Crystal record: Rb2VTe3O12 (R-3m)

The starting structure is that of Rb2TiTe3O12 (R-3m), with Ti replaced by V.

VASP relaxed the atoms and the lattice in PBE+U, with PBE PAW potentials (O, V_pv, Rb_sv, Te), a 520 eV cutoff, Gaussian smearing of 0.05 eV, U = 3.25 eV on V d and 4×4×4 k-points along the computed cell's own vectors. r2SCAN was run once at that geometry, with no U, from the same starting spins. The spins are collinear and spin–orbit coupling is left out, so no moment has an orbital part. An atom's moment is the part within a sphere round it, so the atoms' moments needn't add up to the cell's. In a test, such moments on V to Ni lay typically 0.2 to 0.4 μB from measured ordered moments.

Computing times, on virtual CPUs of a shared server
Method | k-points | Work | Runs | Total CPU time
PBE+U (VASP) | 4×4×4 | 1 cell of 18 atoms, relaxed | 2 | 19 min
r2SCAN (VASP) | 4×4×4 | 1 cell of 18 atoms, fixed geometry | 1 | 28 min
A total includes any relaxation, mostly from another method's geometry, and further runs for band edges, spin states, other properties or references, whose cells and meshes can differ.

The PBE+U formation energy is against the pure elements, each relaxed by the same method but with no U on V. It includes the fitted corrections of Wang et al. (2021) that the Materials Project uses: −0.687 eV for each O and −1.700 eV for each V. In a test on known compounds, such values lay typically 0.05 eV per atom from measured enthalpies, and over 0.18 in one case of ten. It doesn't show whether the crystal is stable against other compounds.

The crystal is trigonal (R-3m). Its 18-atom cell in POSCAR format:
Rb2VTe3O12
1.0
3.6431 2.1033 5.7994
-3.6431 2.1033 5.7994
0 -4.2066 5.7994
O V Rb Te
12 1 2 3
Direct
0.6741 0.6741 0.0705
0.0696 0.0696 0.6799
0.0696 0.6799 0.0696
0.6741 0.0705 0.6741
0.6799 0.0696 0.0696
0.0705 0.6741 0.6741
0.3259 0.3259 0.9295
0.9304 0.9304 0.3201
0.9304 0.3201 0.9304
0.3259 0.9295 0.3259
0.3201 0.9304 0.9304
0.9295 0.3259 0.3259
0 0 0
0.3697 0.3697 0.3697
0.6303 0.6303 0.6303
0 0.5 0
0.5 0 0
0 0 0.5

Spin moments in μB, in the same order of atoms:
PBE+U: 0.01 −0.01 −0.01 0.01 −0.01 0.01 0.01 −0.01 −0.01 0.01 −0.01 0.01 0.97 0.00 0.00 0.01 0.01 0.01
r2SCAN: 0.01 −0.01 −0.01 0.01 −0.01 0.01 0.01 −0.01 −0.01 0.01 −0.01 0.01 0.90 0.00 0.00 0.02 0.02 0.02

Property | Method and value
Net spin moment of the 18-atom cell | PBE+U gives 1.00 μB, r2SCAN gives 1.00 μB
Formation energy | PBE+U gives −1.832 eV/atom
Volume | PBE+U gives 14.81 Å³ per atom

In PBE+U the state given has parallel spins, and a gap at the computed k-points. Its spins started with sizes of 3 μB on V. The crystal was relaxed from a start with parallel spins. No other order was tried, so the true one is left open. The relaxation kept the symmetry of the atoms and their starting spins. Any distortions of under 0.02 Å were then averaged out.